Magnetic moments of Gd2Fe15Ga2C3 (R-3m)

The starting structure is that of Sm2Fe15Ga2C3 (R-3m), with Sm replaced by Gd.

VASP relaxed the atoms and the lattice in PBE+U, with PBE PAW potentials (C, Fe_pv, Ga_d, Gd), a 520 eV cutoff, Gaussian smearing of 0.1 eV, U = 6 eV on Gd f and 4×4×4 k-points along the computed cell's own vectors. The spins are collinear and spin–orbit coupling is left out, so no moment has an orbital part. An atom's moment is the part within a sphere round it, so the atoms' moments needn't add up to the cell's. In a test, such moments on V to Ni lay typically 0.2 to 0.4 μB from measured ordered moments. In a test, a search of spin orders like the one below ended with antiparallel spins for three in four known antiferromagnets, and with parallel ones for seven in eight ferromagnets.

Computing times, on virtual CPUs of a shared Intel Xeon server
Method | k-points | Work | Runs | Total CPU time
PBE+U (VASP) | 4×4×4 | 1 cell of 22 atoms, relaxed | 4 | 7.3 h
A total includes any relaxation, mostly from another method's geometry, and further runs for band edges, spin states, other properties or references, whose cells and meshes can differ.

The PBE+U formation energy is against the pure elements, each relaxed by the same method, and has no fitted corrections. In a test on known compounds, such values lay typically 0.05 eV per atom from measured enthalpies, and over 0.18 in one case of ten. It doesn't show whether the crystal is stable against other compounds.

The crystal is trigonal (R-3m). Its 22-atom cell in POSCAR format:
Gd2Fe15Ga2C3
1.0
4.349 2.5109 4.1914
-4.349 2.5109 4.1914
0 -5.0218 4.1914
C Fe Ga Gd
3 15 2 2
Direct
0.5 0 0.5
0.5 0.5 0
0 0.5 0.5
0 0.5 0
0 0 0.5
0.5 0 0
0.2849 0 0.7151
0.7151 0.2849 0
0 0.7151 0.2849
0.2849 0.7151 0
0 0.2849 0.7151
0.7151 0 0.2849
0.3443 0.8531 0.3443
0.3443 0.3443 0.8531
0.8531 0.3443 0.3443
0.6557 0.1469 0.6557
0.6557 0.6557 0.1469
0.1469 0.6557 0.6557
0.8972 0.8972 0.8972
0.1028 0.1028 0.1028
0.6504 0.6504 0.6504
0.3496 0.3496 0.3496

Spin moments in μB, in the same order of atoms:
PBE+U: −0.10 −0.10 −0.10 2.41 2.41 2.41 1.84 1.84 1.84 1.84 1.84 1.84 2.22 2.22 2.22 2.22 2.22 2.22 −0.07 −0.07 −6.99 −6.99

Property | Method and value
Net spin moment of the 22-atom cell | PBE+U gives 15.76 μB
Formation energy | PBE+U gives −0.117 eV/atom
Volume | PBE+U gives 12.48 Å³ per atom

In PBE+U the state given has antiparallel spins that don't cancel, and no gap or one of under 0.1 eV. Its spins started with sizes of 3 μB on Fe and 7 μB on Gd. The crystal was first relaxed from a start with the spin of Gd opposed to those of the 3d metals, and one other pattern of signs was then tried at that geometry. The first state is the one given. The other had parallel spins, with a net moment of 43.90 μB for this cell, and lay 20 meV per atom of Fe or Gd above it. An order that wasn't tried may lie lower. The relaxation kept the symmetry of the atoms and their starting spins. Any distortions of under 0.02 Å were then averaged out.